Trigonal Ga2GeS from first principles

Ga2GeS was modelled from Sc2GeS (R-3m) by replacing Sc by Ga.

How was it computed?
We optimised the atoms and lattice with plane-wave r2SCAN, keeping the symmetry. For comparison we relaxed it with the hybrid HSE06, PBEsol and the machine-learned potential PET-OMat-S.

Computing times, on virtual CPUs of a shared AMD EPYC server
Method | k-points | One run
r2SCAN | 12×12×12 | 48 s on 1 CPU
PBEsol | 12×12×12 | 35 s on 1 CPU
r2SCAN+SOC | 12×12×12 | 79 s on 2 CPUs
HSE06 | 10×10×10 | 53 s on 6 CPUs
PET-OMat-S | n/a | under 1 s on 1 CPU
One run is the wall time to compute the 4-atom cell from scratch, at fixed geometry with those k-points, plus any analysis of its bands, orbitals and charges, which differs between methods.

The formation energy's elemental references include the S8 molecule. The Fermi velocity is from interpolated bands, which at times puts it 10 to 20% too low. HSE06 tends to make a metal's bands too wide and its moments too large, so a GGA is often nearer to measurement. The density of states is a broadened average over interpolated bands, and can be 20% or more from the value at the Fermi level itself.

What does the calculation predict?
Property | r2SCAN | HSE06 | PBEsol | PET-OMat-S
Formation energy (eV/atom) | −0.093 | −0.066 | −0.154 | −0.106
Volume per atom (Å³) | 18.30 | 18.43 | 18.00 | 19.15
Bulk modulus (GPa) | n/a | n/a | 70 | 55
Density of states at E_F (states/eV per atom) | 0.37 | 0.34 | 0.39 | n/a
Highest phonon at Γ (cm⁻¹) | 176 | 169 | 173 | 163
Mean Fermi velocity (10⁵ m/s) | 9.3 | 10.1 | 9.5 | n/a

It has no band gap in r2SCAN, and the states at the Fermi level are mainly Ge p and Ga p. It has none in HSE06 either.

What is known of its stability?
At 0 K, r2SCAN finds no imaginary vibration at the zone centre, though HSE06 finds it unstable against strain.

Where are the atoms?
Trigonal, R-3m (No. 166, hexagonal axes), with a = 3.611 Å, c = 19.440 Å
S 3b (0, 0, 1/2)
Ga 6c (0, 0, 0.2487)
Ge 3a (0, 0, 0)